Relaxed structures: LaY2In6

Films of LaY2In6 with (10-10) faces were cut to different thicknesses. Each has the bulk's composition, and bare surfaces. Indices refer to the conventional cell of the ordered crystal (P6/mmm). On the hexagonal axes of the simpler crystal in which Y and La aren't told apart, (10-10) is of the type {11-20}. The in-plane lattice was held at the bulk's, and all atoms relaxed.

The (10-10) surface of LaY2In6 (P6/mmm), 7.4 Å film, relaxed in r2SCAN:
9
Lattice="8.556 0 0 0 3.7229 0 0 0 17.9464" pbc="T T F"
In 2.731 1.861 6.266
In 5.825 1.861 6.266
Y 0 0 6.625
La 4.278 0 8.973
In 1.438 1.861 8.973
In 7.118 1.861 8.973
Y 0 0 11.321
In 2.731 1.861 11.681
In 5.825 1.861 11.681

The (10-10) surface of LaY2In6 (P6/mmm), 7.4 Å film, relaxed in PBEsol:
9
Lattice="8.5034 0 0 0 3.6324 0 0 0 17.9464" pbc="T T F"
In 2.718 1.816 6.288
In 5.786 1.816 6.288
Y 0 0 6.642
La 4.252 0 8.973
In 1.427 1.816 8.973
In 7.076 1.816 8.973
Y 0 0 11.305
In 2.718 1.816 11.659
In 5.786 1.816 11.659

The (10-10) surface of LaY2In6 (P6/mmm), 14.7 Å film, relaxed in r2SCAN:
18
Lattice="8.556 0 0 0 3.7229 0 0 0 25.3101" pbc="T T F"
In 2.721 1.861 6.197
In 5.835 1.861 6.197
Y 0 0 6.645
La 4.278 0 8.857
In 1.425 1.861 8.937
In 7.131 1.861 8.937
In 2.841 1.861 11.426
In 5.715 1.861 11.426
Y 0 0 11.45
Y 4.278 0 13.86
In 1.437 1.861 13.884
In 7.119 1.861 13.884
In 2.853 1.861 16.374
In 5.703 1.861 16.374
La 0 0 16.453
Y 4.278 0 18.666
In 1.557 1.861 19.113
In 6.999 1.861 19.113

The (10-10) surface of LaY2In6 (P6/mmm), 14.7 Å film, relaxed in PBEsol:
18
Lattice="8.5034 0 0 0 3.6324 0 0 0 25.3101" pbc="T T F"
In 2.71 1.816 6.242
In 5.794 1.816 6.242
Y 0 0 6.68
La 4.252 0 8.889
In 1.415 1.816 8.958
In 7.088 1.816 8.958
In 2.823 1.816 11.432
In 5.681 1.816 11.432
Y 0 0 11.463
Y 4.252 0 13.848
In 1.429 1.816 13.878
In 7.075 1.816 13.878
La 0 0 16.421
In 2.836 1.816 16.353
In 5.667 1.816 16.353
Y 4.252 0 18.63
In 1.542 1.816 19.068
In 6.961 1.816 19.068

The (10-10) surface of LaY2In6 (P6/mmm), 22.1 Å film, relaxed in r2SCAN:
27
Lattice="8.556 0 0 0 3.7229 0 0 0 32.6739" pbc="T T F"
In 2.723 1.861 6.176
In 5.833 1.861 6.176
Y 0 0 6.605
La 4.278 0 8.832
In 1.422 1.861 8.909
In 7.134 1.861 8.909
Y 0 0 11.437
In 2.848 1.861 11.389
In 5.708 1.861 11.389
In 1.444 1.861 13.835
In 7.112 1.861 13.835
Y 4.278 0 13.881
La 0 0 16.337
In 2.871 1.861 16.337
In 5.685 1.861 16.337
Y 4.278 0 18.793
In 1.444 1.861 18.839
In 7.112 1.861 18.839
Y 0 0 21.237
In 2.848 1.861 21.285
In 5.708 1.861 21.285
La 4.278 0 23.842
In 1.422 1.861 23.765
In 7.134 1.861 23.765
Y 0 0 26.069
In 2.723 1.861 26.497
In 5.833 1.861 26.497

The (10-10) surface of LaY2In6 (P6/mmm), 22.1 Å film, relaxed in PBEsol:
27
Lattice="8.5034 0 0 0 3.6324 0 0 0 32.6739" pbc="T T F"
In 2.711 1.816 6.25
In 5.793 1.816 6.25
Y 0 0 6.667
La 4.252 0 8.885
In 1.413 1.816 8.956
In 7.091 1.816 8.956
In 2.83 1.816 11.421
In 5.674 1.816 11.421
Y 0 0 11.469
Y 4.252 0 13.892
In 1.435 1.816 13.854
In 7.069 1.816 13.854
La 0 0 16.337
In 2.852 1.816 16.337
In 5.651 1.816 16.337
Y 4.252 0 18.781
In 1.435 1.816 18.82
In 7.069 1.816 18.82
Y 0 0 21.205
In 2.83 1.816 21.253
In 5.674 1.816 21.253
In 1.413 1.816 23.718
In 7.091 1.816 23.718
La 4.252 0 23.789
Y 0 0 26.007
In 2.711 1.816 26.424
In 5.793 1.816 26.424
